Relaxed structures: Ga5P2As3

In Ga5P2As3, a fraction x of the Ga atoms was replaced by In. Every composition used one cell of 10 atoms with 5 of these sites, and the atoms and the lattice relaxed.

Ga5P2As3 (Imm2), relaxed in PBE+D3(BJ) (CP2K):
{"group": "Imm2", "cell": {"a": 3.964, "b": 19.807, "c": 5.594}, "sites": [["As", "2a", 0, 0, 0.7514], ["As", "4d", 0, 0.2001, 0.75], ["Ga", "2b", 0, 0.5, 0.9932], ["Ga", "4d", 0, 0.1003, 0.0109], ["Ga", "4d", 0, 0.304, 0.9925], ["P", "4d", 0, 0.4017, 0.7493]]}

In2Ga3P2As3 (Cm), relaxed in PBEsol (VASP):
{"group": "Cm", "cell": {"a": 21.043, "b": 4.055, "c": 5.755, "beta": 105.68}, "sites": [["As", "2a", 0.0063, 0, 0.7405], ["As", "2a", 0.2004, 0, 0.9752], ["As", "2a", 0.3, 0.5, 0.5359], ["Ga", "2a", 0.0006, 0.5, 0.4916], ["Ga", "2a", 0.099, 0, 0.107], ["Ga", "2a", 0.3039, 0, 0.3003], ["In", "2a", 0.1933, 0.5, 0.6873], ["In", "2a", 0.4027, 0.5, 0.9121], ["P", "2a", 0.0921, 0.5, 0.3253], ["P", "2a", 0.4017, 0, 0.1748]]}

In2Ga3P2As3 (Cm), relaxed in PBE+D3(BJ) (CP2K):
{"group": "Cm", "cell": {"a": 21.161, "b": 4.078, "c": 5.792, "beta": 105.66}, "sites": [["As", "2a", 0.0064, 0, 0.7415], ["As", "2a", 0.2008, 0, 0.974], ["As", "2a", 0.3, 0.5, 0.5366], ["Ga", "2a", 0.0002, 0.5, 0.4927], ["Ga", "2a", 0.0997, 0, 0.1065], ["Ga", "2a", 0.304, 0, 0.3014], ["In", "2a", 0.1928, 0.5, 0.685], ["In", "2a", 0.4028, 0.5, 0.913], ["P", "2a", 0.0916, 0.5, 0.3238], ["P", "2a", 0.4017, 0, 0.1754]]}

In4GaP2As3 (Imm2), relaxed in PBE+D3(BJ) (CP2K):
{"group": "Imm2", "cell": {"a": 4.209, "b": 21.049, "c": 5.95}, "sites": [["As", "2a", 0, 0, 0.72], ["As", "4d", 0, 0.2001, 0.7596], ["Ga", "2b", 0, 0.5, 0.9891], ["In", "4d", 0, 0.0962, 0.0081], ["In", "4d", 0, 0.3068, 0.9963], ["P", "4d", 0, 0.4079, 0.7565]]}

In5P2As3 (Imm2), relaxed in PBEsol (VASP):
{"group": "Imm2", "cell": {"a": 4.249, "b": 21.234, "c": 6.002}, "sites": [["As", "2a", 0, 0, 0.2491], ["As", "4d", 0, 0.2002, 0.2493], ["In", "2b", 0, 0.5, 0.0064], ["In", "4d", 0, 0.1002, 0.9909], ["In", "4d", 0, 0.3036, 0.0058], ["P", "4d", 0, 0.4015, 0.2513]]}

In5P2As3 (Imm2), relaxed in PBE+D3(BJ) (CP2K):
{"group": "Imm2", "cell": {"a": 4.275, "b": 21.37, "c": 6.041}, "sites": [["As", "2b", 0, 0.5, 0.249], ["As", "4d", 0, 0.2998, 0.2492], ["In", "2a", 0, 0, 0.0064], ["In", "4d", 0, 0.1963, 0.0061], ["In", "4d", 0, 0.3998, 0.9907], ["P", "4d", 0, 0.0984, 0.2514]]}
